Relaxed structures: SnGeSi

In SnGeSi, every Si atom was replaced by C or Pb. Each began in the structure of SnGeSi, and the atoms and the lattice relaxed within its symmetry.

SnGeSi (P3m1), relaxed in PBEsol (our DFT code):
{"group": "P3m1", "cell": {"a": 4.141, "c": 20.573}, "sites": [["Ge", "1b", "1/3", "2/3", 0.4816], ["Ge", "1b", "1/3", "2/3", 0.8069], ["Ge", "1c", "2/3", "1/3", 0.1919], ["Ge", "1c", "2/3", "1/3", 0.8448], ["Si", "1b", "1/3", "2/3", 0.3651], ["Si", "1b", "1/3", "2/3", 0.689], ["Si", "1c", "2/3", "1/3", 0.657], ["Si", "1c", "2/3", "1/3", 0.9624], ["Sn", "1b", "1/3", "2/3", 0.0069], ["Sn", "1b", "1/3", "2/3", 0.1441], ["Sn", "1c", "2/3", "1/3", 0.32], ["Sn", "1c", "2/3", "1/3", 0.5304]]}

SnGeSi (P3m1), relaxed in vdW-DF3-opt2 (Quantum ESPRESSO):
{"group": "P3m1", "cell": {"a": 4.17, "c": 20.756}, "sites": [["Ge", "1b", "1/3", "2/3", 0.4814], ["Ge", "1b", "1/3", "2/3", 0.8069], ["Ge", "1c", "2/3", "1/3", 0.1921], ["Ge", "1c", "2/3", "1/3", 0.8449], ["Si", "1b", "1/3", "2/3", 0.3652], ["Si", "1b", "1/3", "2/3", 0.6893], ["Si", "1c", "2/3", "1/3", 0.6566], ["Si", "1c", "2/3", "1/3", 0.9622], ["Sn", "1b", "1/3", "2/3", 0.007], ["Sn", "1b", "1/3", "2/3", 0.1442], ["Sn", "1c", "2/3", "1/3", 0.32], ["Sn", "1c", "2/3", "1/3", 0.53]]}

SnGeSi (P3m1), relaxed in rVV10 (VASP):
{"group": "P3m1", "cell": {"a": 4.231, "c": 21.08}, "sites": [["Ge", "1b", "1/3", "2/3", 0.4813], ["Ge", "1b", "1/3", "2/3", 0.8063], ["Ge", "1c", "2/3", "1/3", 0.1922], ["Ge", "1c", "2/3", "1/3", 0.8454], ["Si", "1b", "1/3", "2/3", 0.3651], ["Si", "1b", "1/3", "2/3", 0.6888], ["Si", "1c", "2/3", "1/3", 0.6565], ["Si", "1c", "2/3", "1/3", 0.9626], ["Sn", "1b", "1/3", "2/3", 0.0068], ["Sn", "1b", "1/3", "2/3", 0.1441], ["Sn", "1c", "2/3", "1/3", 0.3205], ["Sn", "1c", "2/3", "1/3", 0.5303]]}

SnGeSi (P3m1), relaxed in r2SCAN (our DFT code):
{"group": "P3m1", "cell": {"a": 4.153, "c": 20.638}, "sites": [["Ge", "1b", "1/3", "2/3", 0.4812], ["Ge", "1b", "1/3", "2/3", 0.8071], ["Ge", "1c", "2/3", "1/3", 0.192], ["Ge", "1c", "2/3", "1/3", 0.8454], ["Si", "1b", "1/3", "2/3", 0.3648], ["Si", "1b", "1/3", "2/3", 0.6893], ["Si", "1c", "2/3", "1/3", 0.656], ["Si", "1c", "2/3", "1/3", 0.9628], ["Sn", "1b", "1/3", "2/3", 0.0073], ["Sn", "1b", "1/3", "2/3", 0.1446], ["Sn", "1c", "2/3", "1/3", 0.3201], ["Sn", "1c", "2/3", "1/3", 0.5293]]}

SnGeSi (P3m1), relaxed in LDA (CP2K):
{"group": "P3m1", "cell": {"a": 4.087, "c": 20.287}, "sites": [["Ge", "1b", "1/3", "2/3", 0.4815], ["Ge", "1b", "1/3", "2/3", 0.8074], ["Ge", "1c", "2/3", "1/3", 0.1914], ["Ge", "1c", "2/3", "1/3", 0.8455], ["Si", "1b", "1/3", "2/3", 0.3643], ["Si", "1b", "1/3", "2/3", 0.6892], ["Si", "1c", "2/3", "1/3", 0.6561], ["Si", "1c", "2/3", "1/3", 0.9635], ["Sn", "1b", "1/3", "2/3", 0.0079], ["Sn", "1b", "1/3", "2/3", 0.1445], ["Sn", "1c", "2/3", "1/3", 0.3196], ["Sn", "1c", "2/3", "1/3", 0.5293]]}

SnGeC (P3m1), unstable to distortion according to a learned potential, relaxed in PBEsol (our DFT code):
{"group": "P3m1", "cell": {"a": 3.685, "c": 19.242}, "sites": [["C", "1b", "1/3", "2/3", 0.3787], ["C", "1b", "1/3", "2/3", 0.6848], ["C", "1c", "2/3", "1/3", 0.6691], ["C", "1c", "2/3", "1/3", 0.9456], ["Ge", "1b", "1/3", "2/3", 0.4814], ["Ge", "1b", "1/3", "2/3", 0.7865], ["Ge", "1c", "2/3", "1/3", 0.2038], ["Ge", "1c", "2/3", "1/3", 0.8412], ["Sn", "1b", "1/3", "2/3", 0.1286], ["Sn", "1b", "1/3", "2/3", 0.9802], ["Sn", "1c", "2/3", "1/3", 0.3423], ["Sn", "1c", "2/3", "1/3", 0.5578]]}

SnGeC (P3m1), unstable to distortion according to a learned potential, relaxed in vdW-DF3-opt2 (Quantum ESPRESSO):
{"group": "P3m1", "cell": {"a": 3.749, "c": 19.177}, "sites": [["C", "1b", "1/3", "2/3", 0.3779], ["C", "1b", "1/3", "2/3", 0.685], ["C", "1c", "2/3", "1/3", 0.6685], ["C", "1c", "2/3", "1/3", 0.9463], ["Ge", "1b", "1/3", "2/3", 0.4816], ["Ge", "1b", "1/3", "2/3", 0.7878], ["Ge", "1c", "2/3", "1/3", 0.2023], ["Ge", "1c", "2/3", "1/3", 0.8407], ["Sn", "1b", "1/3", "2/3", 0.1315], ["Sn", "1b", "1/3", "2/3", 0.9814], ["Sn", "1c", "2/3", "1/3", 0.3412], ["Sn", "1c", "2/3", "1/3", 0.5558]]}

SnGeC (P3m1), unstable to distortion according to a learned potential, relaxed in rVV10 (VASP):
{"group": "P3m1", "cell": {"a": 3.809, "c": 19.599}, "sites": [["C", "1b", "1/3", "2/3", 0.3786], ["C", "1b", "1/3", "2/3", 0.6844], ["C", "1c", "2/3", "1/3", 0.6685], ["C", "1c", "2/3", "1/3", 0.946], ["Ge", "1b", "1/3", "2/3", 0.4819], ["Ge", "1b", "1/3", "2/3", 0.7866], ["Ge", "1c", "2/3", "1/3", 0.2028], ["Ge", "1c", "2/3", "1/3", 0.8408], ["Sn", "1b", "1/3", "2/3", 0.1302], ["Sn", "1b", "1/3", "2/3", 0.9806], ["Sn", "1c", "2/3", "1/3", 0.3423], ["Sn", "1c", "2/3", "1/3", 0.5572]]}

SnGeC (P3m1), unstable to distortion according to a learned potential, relaxed in r2SCAN (our DFT code):
{"group": "P3m1", "cell": {"a": 3.752, "c": 18.949}, "sites": [["C", "1b", "1/3", "2/3", 0.3768], ["C", "1b", "1/3", "2/3", 0.6849], ["C", "1c", "2/3", "1/3", 0.667], ["C", "1c", "2/3", "1/3", 0.9478], ["Ge", "1b", "1/3", "2/3", 0.4814], ["Ge", "1b", "1/3", "2/3", 0.7885], ["Ge", "1c", "2/3", "1/3", 0.2014], ["Ge", "1c", "2/3", "1/3", 0.8413], ["Sn", "1b", "1/3", "2/3", 0.1336], ["Sn", "1b", "1/3", "2/3", 0.9828], ["Sn", "1c", "2/3", "1/3", 0.3405], ["Sn", "1c", "2/3", "1/3", 0.5539]]}

SnGePb (P3m1), unstable to distortion according to a learned potential, relaxed in vdW-DF3-opt2 (Quantum ESPRESSO):
{"group": "P3m1", "cell": {"a": 4.488, "c": 22.966}, "sites": [["Ge", "1b", "1/3", "2/3", 0.4767], ["Ge", "1b", "1/3", "2/3", 0.8258], ["Ge", "1c", "2/3", "1/3", 0.1861], ["Ge", "1c", "2/3", "1/3", 0.8492], ["Pb", "1b", "1/3", "2/3", 0.3563], ["Pb", "1b", "1/3", "2/3", 0.7044], ["Pb", "1c", "2/3", "1/3", 0.6415], ["Pb", "1c", "2/3", "1/3", 0.9704], ["Sn", "1b", "1/3", "2/3", 0.0248], ["Sn", "1b", "1/3", "2/3", 0.1495], ["Sn", "1c", "2/3", "1/3", 0.3025], ["Sn", "1c", "2/3", "1/3", 0.513]]}

SnGePb (P3m1), unstable to distortion according to a learned potential, relaxed in rVV10 (VASP):
{"group": "P3m1", "cell": {"a": 4.563, "c": 23.402}, "sites": [["Ge", "1b", "1/3", "2/3", 0.4767], ["Ge", "1b", "1/3", "2/3", 0.8255], ["Ge", "1c", "2/3", "1/3", 0.186], ["Ge", "1c", "2/3", "1/3", 0.8496], ["Pb", "1b", "1/3", "2/3", 0.3559], ["Pb", "1b", "1/3", "2/3", 0.7038], ["Pb", "1c", "2/3", "1/3", 0.6412], ["Pb", "1c", "2/3", "1/3", 0.9712], ["Sn", "1b", "1/3", "2/3", 0.0253], ["Sn", "1b", "1/3", "2/3", 0.1493], ["Sn", "1c", "2/3", "1/3", 0.3024], ["Sn", "1c", "2/3", "1/3", 0.5131]]}

SnGePb (P3m1), unstable to distortion according to a learned potential, relaxed in r2SCAN (our DFT code):
{"group": "P3m1", "cell": {"a": 4.487, "c": 22.628}, "sites": [["Ge", "1b", "1/3", "2/3", 0.4773], ["Ge", "1b", "1/3", "2/3", 0.8239], ["Ge", "1c", "2/3", "1/3", 0.1863], ["Ge", "1c", "2/3", "1/3", 0.8495], ["Pb", "1b", "1/3", "2/3", 0.3559], ["Pb", "1b", "1/3", "2/3", 0.7019], ["Pb", "1c", "2/3", "1/3", 0.6426], ["Pb", "1c", "2/3", "1/3", 0.9716], ["Sn", "1b", "1/3", "2/3", 0.024], ["Sn", "1b", "1/3", "2/3", 0.1497], ["Sn", "1c", "2/3", "1/3", 0.3039], ["Sn", "1c", "2/3", "1/3", 0.5134]]}

SnGePb (P3m1), unstable to distortion according to a learned potential, relaxed in LDA (CP2K):
{"group": "P3m1", "cell": {"a": 4.383, "c": 21.916}, "sites": [["Ge", "1b", "1/3", "2/3", 0.4781], ["Ge", "1b", "1/3", "2/3", 0.8224], ["Ge", "1c", "2/3", "1/3", 0.1865], ["Ge", "1c", "2/3", "1/3", 0.8489], ["Pb", "1b", "1/3", "2/3", 0.3562], ["Pb", "1b", "1/3", "2/3", 0.7], ["Pb", "1c", "2/3", "1/3", 0.6443], ["Pb", "1c", "2/3", "1/3", 0.9715], ["Sn", "1b", "1/3", "2/3", 0.0222], ["Sn", "1b", "1/3", "2/3", 0.1489], ["Sn", "1c", "2/3", "1/3", 0.3058], ["Sn", "1c", "2/3", "1/3", 0.5152]]}
